Relaxed structures: HgS

Films of HgS with (110) faces were cut to different thicknesses. Each has the bulk's composition, and bare surfaces. The in-plane lattice was held at the bulk's, and all atoms relaxed.

The (110) surface of HgS (F-43m), 6.3 Å film, relaxed in PBEsol (VASP):
6
Lattice="5.889 0 0 0 4.1642 0 0 0 17.1798" pbc="T T F"
S 4.382 0 6.361
Hg 3.194 2.082 6.928
Hg 5.641 0 8.59
S 1.291 2.082 8.59
Hg 3.194 2.082 10.251
S 4.382 0 10.819

The (110) surface of HgS (F-43m), 8.4 Å film, relaxed in PBEsol (VASP):
8
Lattice="5.889 0 0 0 4.1642 0 0 0 19.2698" pbc="T T F"
S 4.288 0 6.328
Hg 3.197 2.082 7.132
Hg 0.008 0 8.218
S 1.34 2.082 8.772
S 4.285 0 10.498
Hg 2.952 2.082 11.052
Hg 0.253 0 12.137
S 1.343 2.082 12.942

The (110) surface of HgS (F-43m), 12.5 Å film, relaxed in PBEsol (VASP):
12
Lattice="5.889 0 0 0 4.1642 0 0 0 23.4496" pbc="T T F"
S 4.341 0 6.35
Hg 3.232 2.082 7.108
Hg 5.862 0 8.33
S 1.369 2.082 8.749
S 4.349 0 10.558
Hg 2.932 2.082 10.912
Hg 5.877 0 12.538
S 1.404 2.082 12.891
S 4.313 0 14.701
Hg 2.918 2.082 15.12
Hg 0.287 0 16.341
S 1.396 2.082 17.1
